Hexagonal Rb3MnNi2F9 from first principles

The starting structure is that of CsMnF3 (P63/mmc), with the Mn on one of its sites replaced by Ni, and Cs replaced by Rb.

Method
VASP relaxed the atoms and the lattice in PBE+U, with PBE PAW potentials (F, Mn_pv, Ni_pv, Rb_sv), a 520 eV cutoff, Gaussian smearing of 0.05 eV, U = 3.9 eV on Mn d, U = 6.2 eV on Ni d and 5×5×2 k-points along the computed cell's own vectors. r2SCAN was run once at that geometry, with no U, from the same starting spins. The spins are collinear and spin–orbit coupling is left out, so no moment has an orbital part. An atom's moment is the part within a sphere round it, so the atoms' moments needn't add up to the cell's. In a test, such moments on V to Ni lay typically 0.2 to 0.4 μB from measured ordered moments. In a test, a search of spin orders like the one below ended with antiparallel spins for three in four known antiferromagnets, and with parallel ones for seven in eight ferromagnets.

Computing times, on virtual CPUs of a shared server
Method | k-points | Work | Runs | Total CPU time
PBE+U (VASP) | 5×5×2 | 1 cell of 30 atoms, relaxed | 6 | 6.8 h
r2SCAN (VASP) | 5×5×2 | 1 cell of 30 atoms, fixed geometry | 1 | 3.8 h
A total includes any relaxation, mostly from another method's geometry, and further runs for band edges, spin states, other properties or references, whose cells and meshes can differ.

The PBE+U formation energy is against the pure elements, each relaxed by the same method but with no U on Mn or Ni. It includes the fitted corrections of Wang et al. (2021) that the Materials Project uses: −0.462 eV for each F, −1.668 eV for each Mn and −2.541 eV for each Ni. In a test on known compounds, such values lay typically 0.05 eV per atom from measured enthalpies, and over 0.18 in one case of ten. It doesn't show whether the crystal is stable against other compounds.

Results
Property | Method and value
Net spin moment of the 30-atom cell | PBE+U gives 0.00 μB, r2SCAN gives 0.00 μB
Formation energy | PBE+U gives −2.779 eV/atom
Volume | PBE+U gives 15.38 Å³ per atom

In PBE+U the state given has antiparallel spins that cancel, and a gap at the computed k-points. Its spins started with sizes of 5 μB on Mn and 3 μB on Ni. The crystal was first relaxed from a start with parallel spins, and two other patterns of signs were then tried at that geometry. The lower lay 21 meV per atom of Mn or Ni below the first state, so it was relaxed in its turn and is the one given. The first had parallel spins, with a net moment of 18.00 μB for this cell. An order that wasn't tried may lie lower. The relaxation kept the symmetry of the atoms and their starting spins. Any distortions of under 0.02 Å were then averaged out.

Structure
The crystal is hexagonal (P63/mmc). Its 30-atom cell in POSCAR format:
Rb3MnNi2F9
1.0
6.015 0 0
-3.0075 5.2091 0
0 0 14.7261
F Mn Ni Rb
18 2 4 6
Direct
0.1699 0.8301 0.5823
0.1699 0.3397 0.9177
0.6603 0.8301 0.9177
0.1699 0.8301 0.9177
0.8301 0.1699 0.4177
0.3397 0.1699 0.0823
0.0381 0.5191 0.75
0.5191 0.0381 0.25
0.5191 0.4809 0.25
0.4809 0.5191 0.75
0.4809 0.9619 0.75
0.9619 0.4809 0.25
0.6603 0.8301 0.5823
0.8301 0.6603 0.0823
0.8301 0.1699 0.0823
0.3397 0.1699 0.4177
0.1699 0.3397 0.5823
0.8301 0.6603 0.4177
0 0 0.5
0 0 0
0.6667 0.3333 0.1568
0.3333 0.6667 0.6568
0.3333 0.6667 0.8432
0.6667 0.3333 0.3432
0 0 0.75
0 0 0.25
0.6667 0.3333 0.5965
0.3333 0.6667 0.0965
0.3333 0.6667 0.4035
0.6667 0.3333 0.9035

Spin moments in μB, in the same order of atoms:
PBE+U: 0.00 0.00 0.00 0.00 0.00 0.00 0.00 0.00 0.00 0.00 0.00 0.00 0.00 0.00 0.00 0.00 0.00 0.00 4.65 −4.65 1.82 −1.82 1.82 −1.82 0.00 0.00 0.00 0.00 0.00 0.00
r2SCAN: −0.01 0.01 0.01 0.01 −0.01 0.01 0.00 0.00 0.00 0.00 0.00 0.00 −0.01 0.01 0.01 −0.01 −0.01 −0.01 4.57 −4.57 1.73 −1.73 1.73 −1.73 0.00 0.00 0.00 0.00 0.00 0.00